Monoclinic Sn3Si5GeC3 from first principles

This crystal was derived from SnGe2C (R3m; itself made from C by substitution) by replacing 83.3% of the Ge by Si in an ordered pattern.

The geometry is from r2SCAN (our DFT code, 500 eV cutoff) under symmetry constraints. Values from the hybrid HSE06 (our DFT code) and PBEsol (our DFT code) follow a separate relaxation.

Computing times, on virtual CPUs of a shared AMD EPYC server
Method | k-points | One run
r2SCAN (our DFT code) | 6×6×5 | 2.2 min on 1 CPU
PBEsol (our DFT code) | 6×6×5 | 98 s on 1 CPU
LAK (VASP) | 6×6×5 | not given
HSE03 (our DFT code) | 6×6×5 | 87 s on 6 CPUs
HSE06 (our DFT code) | 6×6×5 | 1.7 min on 6 CPUs
One run is the wall time to compute the 12-atom cell from scratch, at fixed geometry with those k-points, plus any analysis of its bands, orbitals and charges, which differs between methods.

The formation energy's elemental references include diamond-cubic C.

The crystal is monoclinic (Cm). Its primitive cell in fractional coordinates:
a, b, c = 6.427, 6.427, 6.491 Å; α, β, γ = 99.5°, 109.27°, 60°
C 0.9912 0.0006 0.974
C 0.3268 0.3333 0.9814
C 0.6584 0.6661 0.974
Si 0.5135 0.9922 0.5185
Si 0.8326 0.3333 0.5179
Si 0.1724 0.6744 0.5185
Si 0.5553 0.6662 0.6648
Si 0.8881 0.0005 0.6648
Ge 0.2183 0.3333 0.6553
Sn 0.0312 0.6674 0.0937
Sn 0.3653 0.9992 0.0937
Sn 0.697 0.3333 0.0937

Band gap (eV): r2SCAN gives 0.00, HSE06 gives 0.23, PBEsol gives 0.00
Formation energy (eV/atom): r2SCAN gives 0.373, HSE06 gives 0.416, PBEsol gives 0.394
Volume per atom (Å³): r2SCAN gives 18.27, HSE06 gives 18.12, PBEsol gives 18.11
Bulk modulus (GPa): PBEsol gives 102

It has no band gap in r2SCAN.

At 0 K, r2SCAN finds no imaginary vibration at the zone centre. In r2SCAN it is unstable against its elements.